Relaxed structures: K2LiGaF6

In K2LiGaF6, every K atom was replaced by Na, Rb, Ag or Cs. Each began in the structure of K2LiGaF6, and the atoms and the lattice relaxed within its symmetry.

K2LiGaF6 (Fm-3m), relaxed in rev-vdW-DF2 (CP2K):
{"group": "Fm-3m", "cell": {"a": 8.013}, "sites": [["F", "24e", 0, 0, 0.259], ["Ga", "4b", 0, 0, 0.5], ["K", "8c", 0.25, 0.25, 0.25], ["Li", "4a", 0, 0, 0]]}

Na2LiGaF6 (Fm-3m), unstable to distortion according to a learned potential, relaxed in r2SCAN (our DFT code):
{"group": "Fm-3m", "cell": {"a": 7.65}, "sites": [["F", "24e", 0, 0, 0.2548], ["Ga", "4b", 0, 0, 0.5], ["Li", "4a", 0, 0, 0], ["Na", "8c", 0.25, 0.25, 0.25]]}

Na2LiGaF6 (Fm-3m), unstable to distortion according to a learned potential, relaxed in rev-vdW-DF2 (CP2K):
{"group": "Fm-3m", "cell": {"a": 7.765}, "sites": [["F", "24e", 0, 0, 0.2543], ["Ga", "4b", 0, 0, 0.5], ["Li", "4a", 0, 0, 0], ["Na", "8c", 0.25, 0.25, 0.25]]}

Rb2LiGaF6 (Fm-3m), relaxed in r2SCAN (our DFT code):
{"group": "Fm-3m", "cell": {"a": 8.155}, "sites": [["F", "24e", 0, 0, 0.2654], ["Ga", "4b", 0, 0, 0.5], ["Li", "4a", 0, 0, 0], ["Rb", "8c", 0.25, 0.25, 0.25]]}

Rb2LiGaF6 (Fm-3m), relaxed in rev-vdW-DF2 (CP2K):
{"group": "Fm-3m", "cell": {"a": 8.239}, "sites": [["F", "24e", 0, 0, 0.264], ["Ga", "4b", 0, 0, 0.5], ["Li", "4a", 0, 0, 0], ["Rb", "8c", 0.25, 0.25, 0.25]]}

Ag2LiGaF6 (Fm-3m), unstable to distortion according to a learned potential, relaxed in PBEsol (our DFT code):
{"group": "Fm-3m", "cell": {"a": 7.738}, "sites": [["Ag", "8c", 0.25, 0.25, 0.25], ["F", "24e", 0, 0, 0.2554], ["Ga", "4b", 0, 0, 0.5], ["Li", "4a", 0, 0, 0]]}

Ag2LiGaF6 (Fm-3m), unstable to distortion according to a learned potential, relaxed in rev-vdW-DF2 (CP2K):
{"group": "Fm-3m", "cell": {"a": 7.834}, "sites": [["Ag", "8c", 0.25, 0.25, 0.25], ["F", "24e", 0, 0, 0.2552], ["Ga", "4b", 0, 0, 0.5], ["Li", "4a", 0, 0, 0]]}

Cs2LiGaF6 (Fm-3m), unstable to distortion according to a learned potential, relaxed in r2SCAN (our DFT code):
{"group": "Fm-3m", "cell": {"a": 8.538}, "sites": [["Cs", "8c", 0.25, 0.25, 0.25], ["F", "24e", 0, 0, 0.2744], ["Ga", "4b", 0, 0, 0.5], ["Li", "4a", 0, 0, 0]]}

Cs2LiGaF6 (Fm-3m), unstable to distortion according to a learned potential, relaxed in rev-vdW-DF2 (CP2K):
{"group": "Fm-3m", "cell": {"a": 8.602}, "sites": [["Cs", "8c", 0.25, 0.25, 0.25], ["F", "24e", 0, 0, 0.272], ["Ga", "4b", 0, 0, 0.5], ["Li", "4a", 0, 0, 0]]}

Ag2LiGaF6 (Fm-3m), held on the lattice of K2LiGaF6, relaxed in r2SCAN (our DFT code):
{"group": "Fm-3m", "cell": {"a": 7.925}, "sites": [["Ag", "8c", 0.25, 0.25, 0.25], ["F", "24e", 0, 0, 0.2599], ["Ga", "4b", 0, 0, 0.5], ["Li", "4a", 0, 0, 0]]}

Ag2LiGaF6 (Fm-3m), held on the lattice of K2LiGaF6, relaxed in PBEsol (our DFT code):
{"group": "Fm-3m", "cell": {"a": 7.95}, "sites": [["Ag", "8c", 0.25, 0.25, 0.25], ["F", "24e", 0, 0, 0.2596], ["Ga", "4b", 0, 0, 0.5], ["Li", "4a", 0, 0, 0]]}

Ag2LiGaF6 (Fm-3m), held on the lattice of K2LiGaF6, relaxed in rev-vdW-DF2 (CP2K):
{"group": "Fm-3m", "cell": {"a": 8.014}, "sites": [["Ag", "8c", 0.25, 0.25, 0.25], ["F", "24e", 0, 0, 0.2586], ["Ga", "4b", 0, 0, 0.5], ["Li", "4a", 0, 0, 0]]}
